Relaxed structures: Cu

Films of Cu were cut with (0001), (11-20) or (10-11) faces. Each has the bulk's composition, and bare surfaces. The in-plane lattice was held at the bulk's, and all atoms relaxed.

Cu (started in R-3m), relaxed in r2SCAN+D3(BJ) (our DFT code):
{"group": "C2/m", "cell": {"a": 4.33, "b": 2.502, "c": 6.351, "beta": 103.27}, "sites": [["Cu", "2a", 0, 0, 0], ["Cu", "4i", 0.2227, 0, 0.667]]}

The (0001) surface of Cu (R-3m), 12.4 Å film, relaxed in r2SCAN (our DFT code):
6
Lattice="2.5208 -0.0001 0 -1.2596 2.1836 0 0 0 23.333" pbc="T T F"
Cu -1.255 2.181 6.503
Cu 1.265 0.725 8.554
Cu 0.004 1.453 10.625
Cu 1.265 0.725 12.708
Cu 0.004 1.454 14.779
Cu -1.257 2.182 16.83

The (0001) surface of Cu (R-3m), 12.4 Å film, relaxed in PBEsol (our DFT code):
6
Lattice="2.5116 0.0001 0 -1.2548 2.1757 0 0 0 23.333" pbc="T T F"
Cu -1.25 2.173 6.521
Cu 1.261 0.723 8.566
Cu 0.004 1.448 10.629
Cu 1.261 0.723 12.704
Cu 0.004 1.448 14.767
Cu -1.252 2.174 16.812

The (0001) surface of Cu (R-3m), 12.4 Å film, relaxed in r2SCAN+D3(BJ) (our DFT code):
6
Lattice="2.5012 -0.0002 0 -1.2499 2.1665 0 0 0 23.333" pbc="T T F"
Cu -1.245 2.164 6.522
Cu 1.255 0.72 8.573
Cu 0.004 1.442 10.632
Cu 1.255 0.72 12.701
Cu 0.004 1.442 14.76
Cu -1.247 2.165 16.811

The (0001) surface of Cu (R-3m), 12.4 Å film, relaxed in rev-vdW-DF2 (CP2K):
6
Lattice="2.5551 0.0008 0 -1.2759 2.2137 0 0 0 23.333" pbc="T T F"
Cu -1.224 2.184 6.387
Cu 1.324 0.712 8.493
Cu 0.036 1.456 10.605
Cu 1.252 0.754 12.728
Cu -0.037 1.498 14.84
Cu 2.512 0.026 16.946

The (10-11) surface of Cu (R-3m), 10.8 Å film, relaxed in r2SCAN (our DFT code):
15
Lattice="6.403 -0.0028 0 -0.4982 2.4711 0 0 0 22.6127" pbc="T T F"
Cu 4.055 2.103 6.605
Cu -0.011 1.288 6.998
Cu 2.334 0.473 7.406
Cu 4.54 0.915 8.689
Cu 0.507 0.106 9.139
Cu 2.348 1.763 9.611
Cu 4.549 2.198 10.831
Cu 0.497 1.387 11.306
Cu 2.847 0.574 11.782
Cu 5.048 1.009 13.001
Cu 0.985 0.197 13.473
Cu 2.856 1.857 13.923
Cu 5.063 2.299 15.207
Cu 1.004 1.487 15.615
Cu 3.341 0.669 16.008

The (10-11) surface of Cu (R-3m), 10.8 Å film, relaxed in PBEsol (our DFT code):
15
Lattice="6.3786 -0.0026 0 -0.4962 2.4621 0 0 0 22.6127" pbc="T T F"
Cu 4.04 2.096 6.62
Cu -0.01 1.284 7.011
Cu 2.325 0.472 7.418
Cu 4.523 0.911 8.7
Cu 0.504 0.106 9.147
Cu 2.338 1.756 9.616
Cu 4.532 2.19 10.834
Cu 0.495 1.382 11.306
Cu 2.836 0.572 11.778
Cu 5.03 1.006 12.997
Cu 0.982 0.197 13.466
Cu 2.845 1.851 13.912
Cu 5.043 2.29 15.195
Cu 0.999 1.481 15.602
Cu 3.328 0.666 15.993

The (10-11) surface of Cu (R-3m), 10.8 Å film, relaxed in r2SCAN+D3(BJ) (our DFT code):
15
Lattice="6.3489 -0.0041 0 -0.4945 2.4518 0 0 0 22.6127" pbc="T T F"
Cu 4.017 2.084 6.602
Cu -0.008 1.278 7.005
Cu 2.315 0.469 7.424
Cu 4.501 0.906 8.692
Cu 0.502 0.105 9.148
Cu 2.328 1.748 9.625
Cu 4.509 2.18 10.828
Cu 0.492 1.376 11.306
Cu 2.824 0.569 11.785
Cu 5.005 1 12.988
Cu 0.977 0.196 13.464
Cu 2.832 1.843 13.921
Cu 5.018 2.28 15.189
Cu 0.992 1.474 15.608
Cu 3.316 0.664 16.01

The (10-11) surface of Cu (R-3m), 10.8 Å film, relaxed in rev-vdW-DF2 (CP2K):
15
Lattice="6.4967 -0.0012 0 -0.5049 2.5047 0 0 0 22.6127" pbc="T T F"
Cu 4.141 2.14 6.532
Cu -0.002 1.307 6.951
Cu 2.383 0.481 7.324
Cu 4.608 0.934 8.661
Cu 0.516 0.111 9.119
Cu 2.393 1.792 9.572
Cu 4.623 2.231 10.841
Cu 0.504 1.406 11.306
Cu 2.882 0.581 11.771
Cu 5.112 1.02 13.041
Cu 0.997 0.197 13.493
Cu 2.897 1.877 13.951
Cu 5.122 2.33 15.289
Cu 1.01 1.506 15.662
Cu 3.364 0.671 16.081
